Trigonal GeGa2Sb2S7 from first principles

This crystal was derived from GeBi2Sb2Te7 (P3m1; itself made from GeBi4Te7 by substitution) by replacing Bi by Ga, then replacing Te by S.

How was it computed?
Our DFT code relaxed the cell in r2SCAN+rVV10, with our DFT code's soft PAW datasets, plane waves to 500 eV, Gaussian smearing of 0.1 eV. That geometry also served for the hybrid HSE06 (our DFT code). A copy was also relaxed with rVV10 (our DFT code).

Computing times, on virtual CPUs of a shared Intel Xeon (Granite Rapids) server
Method | k-points | One run
r2SCAN+rVV10 (our DFT code) | 9×9×2 | 2.3 min on 2 CPUs
r2SCAN+rVV10 (VASP) | 9×9×2 | not given
rVV10 (our DFT code) | 9×9×2 | 3 min on 1 CPU
r2SCAN (our DFT code) | 9×9×2 | 92 s on 1 CPU
HSE06 (our DFT code) | 5×5×1 | 4.5 min on 1 CPU
One run is the wall time to compute the 12-atom cell from scratch, at fixed geometry with those k-points, plus any analysis of its bands, orbitals and charges, which differs between methods.

A machine-learned potential finds that this structure, once disturbed, distorts and gains at least 21 meV per atom. The HSE06 k-mesh misses a band edge, which was reached by a step of 0.28 eV along the r2SCAN+rVV10 bands. The formation energy's elemental references include the S8 molecule. In rVV10, the conduction edge lies off the points of symmetry and was only roughly located, which at times puts the electron mass 10% or more off.

Where are the atoms?
Trigonal, P3m1 (No. 156), with a = 3.717 Å, c = 21.167 Å
Ge 1a (0, 0, 0.9929)
Sb 1b (1/3, 2/3, 0.1556), 1c (2/3, 1/3, 0.5807)
S 1c (2/3, 1/3, 0.0652), 1a (0, 0, 0.4923), 1a (0, 0, 0.2261), 1a (0, 0, 0.7916), 1b (1/3, 2/3, 0.9197), 1b (1/3, 2/3, 0.6510), 1c (2/3, 1/3, 0.3659)
Ga 1b (1/3, 2/3, 0.4170), 1c (2/3, 1/3, 0.8421)

What does the calculation predict?
Property | r2SCAN+rVV10 | HSE06 | rVV10
Band gap (eV) | 0.50 | 0.81 | 0.41
Formation energy (eV/atom) | −0.452 | n/a | −0.453
Volume per atom (Å³) | 21.11 | n/a | 22.07
Harmonic-mean electron mass (m_e) | n/a | n/a | 0.354

In r2SCAN+rVV10 the gap is indirect; the conduction edge is mainly S p and Ga s.